Ta5CrMn6 (Immm)

Ta5CrMn6 was derived from V5CrMn6 (Immm) by replacing V by Ta.

Method
VASP relaxed the cell in r2SCAN, with PBE PAW potentials (Cr, Mn_pv, Ta_pv), a 500 eV cutoff, Gaussian smearing of 0.1 eV. That geometry also served for LDA (VASP). A copy was also relaxed with PBEsol (GPAW) and the machine-learned potential MACE-MPA-0.

Computing times, on virtual CPUs of a shared Intel Xeon server
Method | k-points | One run
r2SCAN (VASP) | 7×7×7 | not given
r2SCAN (GPAW) | 7×7×7 | 10 min on 8 CPUs
PBEsol (GPAW) | 7×7×7 | 4.4 min on 8 CPUs
LDA (VASP) | 7×7×7 | not given
SCAN+rVV10 (VASP) | 7×7×7 | not given
MACE-MPA-0 | n/a | under 1 s on 1 CPU
One run is the wall time to compute the 12-atom cell from scratch, at fixed geometry with those k-points, plus any analysis of its bands, orbitals and charges, which differs between methods.

The properties listed below are for a state with no moment on Cr or Mn. The formation energy's elemental references include antiferromagnetic fcc Mn. The density of states is a broadened average over interpolated bands, and can be 20% or more from the value at the Fermi level itself.

Structure
The crystal is orthorhombic (Immm). Its primitive cell in POSCAR format:
Ta5CrMn6
1.0
-4.2582 0 0
0 6.0246 0
2.1291 -3.0123 -6.3826
Ta Cr Mn
5 1 6
Direct
0 0 0
0.6623 0.6623 0.3245
0.3377 0.3377 0.6755
0.3326 0.8326 0.6651
0.6674 0.1674 0.3349
0 0.5 0
0.5 0.7456 0
0.5 0.2544 0
0.8362 0.0893 0.6724
0.1638 0.9107 0.3276
0.8362 0.5831 0.6724
0.1638 0.4169 0.3276

Properties
Property | Method and value
Formation energy (eV/atom) | r2SCAN gives 0.016, PBEsol gives −0.176, MACE-MPA-0 gives −0.213
Volume per atom (Å³) | r2SCAN gives 13.64, PBEsol gives 13.46, MACE-MPA-0 gives 13.94
Bulk modulus (GPa) | MACE-MPA-0 gives 247
Density of states within 0.4 eV of E_F (states/eV per atom) | r2SCAN gives 0.54, PBEsol gives 0.74, LDA gives 0.82

It has no band gap in r2SCAN, and the states at the Fermi level are mainly Mn d and Cr d.

Stability
At 0 K, MACE-MPA-0 finds no imaginary vibration in a supercell of 48 atoms.